Relaxed structures: HfZrCS

One point defect at a time was put into HfZrCS: Hf vacancy; Zr interstitial. The perfect cell has 32 atoms. Its lattice was held, and the atoms relaxed.

A neutral Hf vacancy in HfZrCS (P63mc), 32-atom cell, relaxed in r2SCAN:
{"group": "P3m1", "cell": {"a": 6.802, "c": 12.125}, "sites": [["C", "1b", "1/3", "2/3", 0.0922], ["C", "1b", "1/3", "2/3", 0.5958], ["C", "3d", 0.3329, 0.1665, 0.5978], ["C", "3d", 0.3516, 0.1758, 0.1021], ["Hf", "1c", "2/3", "1/3", 0.5014], ["Hf", "3d", 0.1657, 0.3314, 0.5001], ["Hf", "3d", 0.5015, 0.0031, 0.9993], ["S", "1a", 0, 0, 0.3516], ["S", "1c", "2/3", "1/3", 0.8531], ["S", "3d", 0.0028, 0.5014, 0.3532], ["S", "3d", 0.1664, 0.3328, 0.8491], ["Zr", "1a", 0, 0, 0.7046], ["Zr", "1c", "2/3", "1/3", 0.2044], ["Zr", "3d", 0.0036, 0.5018, 0.702], ["Zr", "3d", 0.1615, 0.323, 0.1941]]}

A neutral Hf vacancy in HfZrCS (P63mc), 32-atom cell, relaxed in PBEsol:
{"group": "P3m1", "cell": {"a": 6.729, "c": 12.037}, "sites": [["C", "1b", "1/3", "2/3", 0.0929], ["C", "1b", "1/3", "2/3", 0.5963], ["C", "3d", 0.3331, 0.1665, 0.5983], ["C", "3d", 0.3492, 0.1746, 0.1015], ["Hf", "1c", "2/3", "1/3", 0.5004], ["Hf", "3d", 0.1658, 0.3316, 0.4992], ["Hf", "3d", 0.5013, 0.0026, 0.9986], ["S", "1a", 0, 0, 0.3511], ["S", "1c", "2/3", "1/3", 0.8527], ["S", "3d", 0.0026, 0.5013, 0.3524], ["S", "3d", 0.1656, 0.3312, 0.8498], ["Zr", "1a", 0, 0, 0.7046], ["Zr", "1c", "2/3", "1/3", 0.2044], ["Zr", "3d", 0.0034, 0.5017, 0.7028], ["Zr", "3d", 0.1623, 0.3246, 0.1954]]}

A neutral Hf vacancy in HfZrCS (P63mc), 32-atom cell, relaxed in r2SCAN+SOC:
{"group": "P3m1", "cell": {"a": 6.801, "c": 12.117}, "sites": [["C", "1b", "1/3", "2/3", 0.0921], ["C", "1b", "1/3", "2/3", 0.5957], ["C", "3d", 0.3329, 0.1665, 0.5977], ["C", "3d", 0.3517, 0.1758, 0.102], ["Hf", "1c", "2/3", "1/3", 0.5014], ["Hf", "3d", 0.1657, 0.3314, 0.5001], ["Hf", "3d", 0.5015, 0.0031, 0.9993], ["S", "1a", 0, 0, 0.3516], ["S", "1c", "2/3", "1/3", 0.8532], ["S", "3d", 0.0028, 0.5014, 0.3533], ["S", "3d", 0.1664, 0.3328, 0.8493], ["Zr", "1a", 0, 0, 0.7046], ["Zr", "1c", "2/3", "1/3", 0.2044], ["Zr", "3d", 0.0036, 0.5018, 0.7021], ["Zr", "3d", 0.1615, 0.323, 0.1941]]}

A neutral Zr interstitial in HfZrCS (P63mc), 32-atom cell, relaxed in r2SCAN:
33
Lattice="3.4008 -5.8904 0 -6.8016 0 0 0 0 -12.1248" pbc="T T T"
Hf -1.679 -0.875 -12.071
Hf -3.381 -3.819 -12.049
Hf -0.021 -3.803 -12.044
Hf -5.116 -0.847 -12.044
S -1.686 -4.798 -10.333
S 1.73 -4.822 -10.334
S -3.358 -1.854 -10.334
S 0.014 -1.852 -10.327
Zr -3.338 -3.844 -8.573
Zr 0.031 -3.844 -8.567
Zr -5.054 -0.872 -8.567
Zr -1.636 -0.9 -8.548
C -3.289 -5.83 -7.351
C -1.594 -2.893 -7.351
C -5.117 -2.817 -7.409
C 0.036 -5.792 -7.308
Hf 1.843 -4.766 -6.316
Hf -3.35 -1.98 -6.316
Hf -1.656 -4.815 -6.076
Hf 0.058 -1.878 -6.111
S 0.43 -3.858 -4.35
S -4.843 -1.211 -4.35
Zr -2.516 -0.392 -4.267
S -3.602 -5.447 -4.188
S -2.082 -2.814 -4.188
Zr -1.718 -4.779 -2.399
Zr -0.03 -1.827 -2.438
Zr 1.72 -4.717 -2.196
Zr -3.454 -1.898 -2.196
C -3.379 -5.782 -1.054
C -1.681 -2.84 -1.054
C -0.023 -5.758 -1.046
C -5.173 -2.785 -1.013

A neutral Zr interstitial in HfZrCS (P63mc), 32-atom cell, relaxed in PBEsol:
33
Lattice="3.3646 -5.8276 0 -6.7292 0 0 0 0 -12.037" pbc="T T T"
Hf -1.652 -0.871 -11.976
Hf -3.334 -3.785 -11.948
Hf -0.014 -3.769 -11.947
Hf -5.052 -0.841 -11.947
S 1.71 -4.774 -10.255
S -1.665 -4.748 -10.255
S -3.321 -1.831 -10.255
S 0.015 -1.833 -10.25
Zr -3.307 -3.801 -8.526
Zr 0.019 -3.796 -8.516
Zr -5.012 -0.856 -8.516
Zr -1.625 -0.887 -8.494
C -5.073 -2.781 -7.359
C -3.272 -5.754 -7.292
C -1.598 -2.855 -7.292
C 0.033 -5.729 -7.25
Hf 1.803 -4.695 -6.26
Hf -3.342 -1.951 -6.26
Hf -1.641 -4.762 -6.016
Hf 0.036 -1.846 -6.042
S 0.431 -3.802 -4.287
S -4.802 -1.209 -4.287
S -3.551 -5.387 -4.178
S -2.055 -2.796 -4.178
Zr -2.491 -0.387 -4.228
Zr -1.678 -4.741 -2.401
Zr -0.017 -1.815 -2.431
Zr 1.719 -4.664 -2.184
Zr -3.411 -1.894 -2.184
C -3.33 -5.723 -1.07
C -0.006 -5.706 -1.064
C -1.654 -2.82 -1.07
C -5.107 -2.761 -1.009

A neutral Zr interstitial in HfZrCS (P63mc), 32-atom cell, relaxed in r2SCAN+SOC:
33
Lattice="3.4003 -5.8895 0 -6.8006 0 0 0 0 -12.1174" pbc="T T T"
Hf -1.683 -0.873 -12.063
Hf -3.384 -3.817 -12.041
Hf -0.025 -3.8 -12.036
Hf -5.119 -0.845 -12.036
S -1.686 -4.797 -10.328
S 1.73 -4.821 -10.329
S -3.358 -1.854 -10.329
S 0.014 -1.852 -10.322
Zr -3.334 -3.846 -8.569
Zr 0.035 -3.846 -8.562
Zr -5.05 -0.874 -8.562
Zr -1.632 -0.902 -8.543
C -5.111 -2.82 -7.405
C -3.284 -5.832 -7.346
C 0.042 -5.795 -7.302
C -1.589 -2.896 -7.346
Hf 1.85 -4.767 -6.312
Hf -3.344 -1.985 -6.312
Hf -1.649 -4.819 -6.074
Hf 0.065 -1.882 -6.111
S 0.428 -3.858 -4.358
S -4.843 -1.208 -4.358
Zr -2.516 -0.391 -4.267
S -3.602 -5.445 -4.176
S -2.083 -2.814 -4.176
Zr -1.722 -4.776 -2.394
Zr -0.037 -1.823 -2.436
Zr 1.712 -4.712 -2.195
Zr -3.461 -1.893 -2.195
C -3.384 -5.778 -1.051
C -1.686 -2.836 -1.051
C -0.026 -5.756 -1.043
C -5.175 -2.782 -1.012
